Relaxed structures: KAgSe

Shear strain was applied to KAgSe between [001] and [110]. The strain is the decrease of the right angle between them, in hundredths of a radian. Only the atoms relaxed in the strained cells.

KAgSe (P4/nmm), relaxed in r2SCAN+D3(BJ):
{"group": "P4/nmm", "origin": 2, "cell": {"a": 4.456, "c": 7.626}, "sites": [["Ag", "2a", 0.25, 0.75, 0], ["K", "2c", 0.25, 0.25, 0.6589], ["Se", "2c", 0.25, 0.25, 0.2202]]}

KAgSe (P4/nmm), +1.8% shear strain between [001] and [110], relaxed in HSE06:
{"group": "C2/m", "cell": {"a": 6.425, "b": 6.425, "c": 7.695, "beta": 91.03}, "sites": [["Ag", "4g", 0, 0.25, 0], ["K", "4i", 0.2463, 0.5, 0.6616], ["Se", "4i", 0.2468, 0, 0.7852]]}

KAgSe (P4/nmm), +1.8% shear strain between [001] and [110], relaxed in PBEsol:
{"group": "C2/m", "cell": {"a": 6.277, "b": 6.276, "c": 7.641, "beta": 91.03}, "sites": [["Ag", "4g", 0, 0.2494, 0], ["K", "4i", 0.2459, 0.5, 0.6619], ["Se", "4i", 0.2469, 0, 0.7855]]}

KAgSe (P4/nmm), +1.8% shear strain between [001] and [110], relaxed in r2SCAN:
{"group": "C2/m", "cell": {"a": 6.375, "b": 6.375, "c": 7.693, "beta": 91.03}, "sites": [["Ag", "4g", 0, 0.2495, 0], ["K", "4i", 0.246, 0.5, 0.6617], ["Se", "4i", 0.247, 0, 0.7828]]}

KAgSe (P4/nmm), +1.8% shear strain between [001] and [110], relaxed in r2SCAN+D3(BJ):
{"group": "C2/m", "cell": {"a": 6.302, "b": 6.301, "c": 7.626, "beta": 91.03}, "sites": [["Ag", "4g", 0, 0.2495, 0], ["K", "4i", 0.2456, 0.5, 0.6589], ["Se", "4i", 0.2467, 0, 0.7798]]}

KAgSe (P4/nmm), +3.6% shear strain between [001] and [110], relaxed in HSE06:
{"group": "C2/m", "cell": {"a": 6.426, "b": 6.425, "c": 7.696, "beta": 92.06}, "sites": [["Ag", "4g", 0, 0.2499, 0], ["K", "4i", 0.2426, 0.5, 0.6616], ["Se", "4i", 0.2436, 0, 0.7852]]}

KAgSe (P4/nmm), +3.6% shear strain between [001] and [110], relaxed in PBEsol:
{"group": "C2/m", "cell": {"a": 6.277, "b": 6.276, "c": 7.642, "beta": 92.06}, "sites": [["Ag", "4g", 0, 0.2489, 0], ["K", "4i", 0.2418, 0.5, 0.6618], ["Se", "4i", 0.2439, 0, 0.7854]]}

KAgSe (P4/nmm), +3.6% shear strain between [001] and [110], relaxed in r2SCAN:
{"group": "C2/m", "cell": {"a": 6.376, "b": 6.375, "c": 7.694, "beta": 92.06}, "sites": [["Ag", "4g", 0, 0.2489, 0], ["K", "4i", 0.242, 0.5, 0.6617], ["Se", "4i", 0.2439, 0, 0.7828]]}

KAgSe (P4/nmm), +3.6% shear strain between [001] and [110], relaxed in r2SCAN+D3(BJ):
{"group": "C2/m", "cell": {"a": 6.302, "b": 6.301, "c": 7.627, "beta": 92.06}, "sites": [["Ag", "4g", 0, 0.249, 0], ["K", "4i", 0.2413, 0.5, 0.6588], ["Se", "4i", 0.2435, 0, 0.7796]]}

KAgSe (P4/nmm), +5.4% shear strain between [001] and [110], relaxed in HSE06:
{"group": "C2/m", "cell": {"a": 6.427, "b": 6.425, "c": 7.698, "beta": 93.09}, "sites": [["Ag", "4g", 0, 0.2499, 0], ["K", "4i", 0.239, 0.5, 0.6615], ["Se", "4i", 0.2405, 0, 0.785]]}

KAgSe (P4/nmm), +5.4% shear strain between [001] and [110], relaxed in PBEsol:
{"group": "C2/m", "cell": {"a": 6.279, "b": 6.276, "c": 7.644, "beta": 93.09}, "sites": [["Ag", "4g", 0, 0.2483, 0], ["K", "4i", 0.2378, 0.5, 0.6617], ["Se", "4i", 0.2408, 0, 0.7852]]}

KAgSe (P4/nmm), +5.4% shear strain between [001] and [110], relaxed in r2SCAN:
{"group": "C2/m", "cell": {"a": 6.377, "b": 6.375, "c": 7.696, "beta": 93.09}, "sites": [["Ag", "4g", 0, 0.2484, 0], ["K", "4i", 0.2381, 0.5, 0.6615], ["Se", "4i", 0.2409, 0, 0.7826]]}

KAgSe (P4/nmm), +5.4% shear strain between [001] and [110], relaxed in r2SCAN+D3(BJ):
{"group": "C2/m", "cell": {"a": 6.304, "b": 6.301, "c": 7.629, "beta": 93.09}, "sites": [["Ag", "4g", 0, 0.2485, 0], ["K", "4i", 0.237, 0.5, 0.6586], ["Se", "4i", 0.2402, 0, 0.7795]]}
